Al3GaTeSe2S (Pm)

This crystal was built from In4TeSe2S (Pm; itself made from InSe by substitution) by replacing In by Ga, then replacing 75% of the Ga by Al in an ordered pattern.

Method
r2SCAN+D3(BJ): meta-GGA DFT (our DFT code), gave the structure
HSE06+D3(BJ): hybrid DFT (our DFT code), relaxed for itself
rVV10: plane-wave DFT (our DFT code), relaxed for itself

Computing times, on virtual CPUs of a shared AMD EPYC server
Method | k-points | One run
r2SCAN+D3(BJ) (our DFT code) | 4×7×3 | 72 s on 1 CPU
r2SCAN+D3(BJ) (VASP) | 4×7×3 | not given
rVV10 (our DFT code) | 4×7×3 | 49 s on 1 CPU
MS2 (GPAW) | 4×7×3 | not given
HISS+SOC (our DFT code) | 2×4×2 | 3.4 min on 2 CPUs
HSE06+D3(BJ) (our DFT code) | 3×4×2 | 1.7 min on 1 CPU
One run is the wall time to compute the 8-atom cell from scratch, at fixed geometry with those k-points, plus any analysis of its bands, orbitals and charges, which differs between methods. Semilocal runs correct the energies, forces and stresses of HSE06+D3(BJ) (our DFT code) for a coarse k-mesh, and a single run's time leaves them out.

Spin-orbit coupling is left out of the properties listed below, though the crystal holds Te. The formation energy's elemental references include the S8 molecule. HSE06+D3(BJ) (our DFT code): In tests on layered crystals, this functional made a layer's own lattice about 1% too small, and put the layers about 3% too close. The HSE06+D3(BJ) k-mesh is coarse, which can put its gap about 0.05 eV off.

Structure
Monoclinic, Pm (No. 6), with a = 6.532 Å, b = 3.787 Å, c = 8.630 Å, β = 104.8°
S 1a (0.814, 0, 0.438)
Se 1a (0.623, 0, 0.878), 1b (0.128, 1/2, 0.885)
Ga 1a (0.092, 0, 0.309)
Al 1a (0.999, 0, 0.011), 1b (0.625, 1/2, 0.327), 1b (0.511, 1/2, 0.019)
Te 1b (0.322, 1/2, 0.479)

Stability
At 0 K, r2SCAN+D3(BJ) finds no imaginary vibration at the zone centre. Its r2SCAN+D3(BJ) energy of mixing from Ga4TeSe2S and Al4TeSe2S in the Pm structure is −18 meV/atom.

Properties
Property | Method and value
Band gap (eV) | r2SCAN+D3(BJ) gives 1.48, HSE06+D3(BJ) gives 1.62, rVV10 gives 1.05
Formation energy (eV/atom) | r2SCAN+D3(BJ) gives −0.743, HSE06+D3(BJ) gives −0.714, rVV10 gives −0.665
Volume per atom (Å³) | r2SCAN+D3(BJ) gives 25.80, HSE06+D3(BJ) gives 24.54, rVV10 gives 26.59
Bulk modulus (GPa) | HSE06+D3(BJ) gives 35, rVV10 gives 29

In r2SCAN+D3(BJ) the gap is nearly direct.